Relaxed structures: SnGeO4

The outermost plane of O on both faces of a (100) film of SnGeO4 was replaced by S, Se or Te. The film has 18 atoms in its cell. They relaxed, at the in-plane lattice that an earlier step gave it.

A (100) film of SnGeO4, about 10 Å thick ({110} on the underlying tetragonal axes), relaxed in PBEsol (GPAW):
18
Lattice="3.0603 0 0 0 6.5622 0 0 0 22.1292" pbc="T T F"
O 0 0 6.491
Sn 1.53 0 7.71
O 1.53 2.124 7.672
O 1.53 4.438 7.672
Ge 0 3.281 7.912
O 0 0 9.18
O 0 3.281 9.728
Ge 0 0 11.065
O 1.53 1.234 11.065
Sn 1.53 3.281 11.065
O 1.53 5.328 11.065
O 0 3.281 12.401
O 0 0 12.949
Ge 0 3.281 14.217
Sn 1.53 0 14.419
O 1.53 2.124 14.457
O 1.53 4.438 14.457
O 0 0 15.639

A (100) film of SnGeO4, about 10 Å thick ({110} on the underlying tetragonal axes), with S for the outermost O, relaxed in PBEsol (GPAW):
18
Lattice="3.0603 0 0 0 6.5622 0 0 0 22.1659" pbc="T T F"
S 0 0 5.844
Sn 1.53 0 7.721
O 1.53 2.117 7.736
O 1.53 4.445 7.736
Ge 0 3.281 7.932
O 0 0 9.146
O 0 3.281 9.762
Ge 0 0 11.083
O 1.53 1.214 11.083
Sn 1.53 3.281 11.083
O 1.53 5.348 11.083
O 0 3.281 12.404
O 0 0 13.02
Ge 0 3.281 14.234
Sn 1.53 0 14.445
O 1.53 2.117 14.43
O 1.53 4.445 14.43
S 0 0 16.322

A (100) film of SnGeO4, about 10 Å thick ({110} on the underlying tetragonal axes), with Se for the outermost O, relaxed in PBEsol (GPAW):
18
Lattice="3.0603 0 0 0 6.5622 0 0 0 22.1659" pbc="T T F"
Se 0 0 5.608
Sn 1.53 0 7.744
O 1.53 2.103 7.717
O 1.53 4.459 7.717
Ge 0 3.281 7.907
O 0 0 9.139
O 0 3.281 9.756
Ge 0 0 11.083
O 1.53 1.209 11.083
Sn 1.53 3.281 11.083
O 1.53 5.354 11.083
O 0 3.281 12.41
O 0 0 13.027
Ge 0 3.281 14.259
Sn 1.53 0 14.422
O 1.53 2.103 14.449
O 1.53 4.459 14.449
Se 0 0 16.558

A (100) film of SnGeO4, about 10 Å thick ({110} on the underlying tetragonal axes), with Te for the outermost O, relaxed in PBEsol (GPAW):
18
Lattice="3.0603 0 0 0 6.5622 0 0 0 22.1659" pbc="T T F"
Te 0 0 5.294
Sn 1.53 0 7.748
O 1.53 2.102 7.694
O 1.53 4.46 7.694
Ge 0 3.281 7.897
O 0 0 9.148
O 0 3.281 9.75
Ge 0 0 11.083
O 1.53 1.211 11.083
Sn 1.53 3.281 11.083
O 1.53 5.351 11.083
O 0 3.281 12.416
O 0 0 13.018
Ge 0 3.281 14.269
Sn 1.53 0 14.418
O 1.53 2.102 14.472
O 1.53 4.46 14.472
Te 0 0 16.872
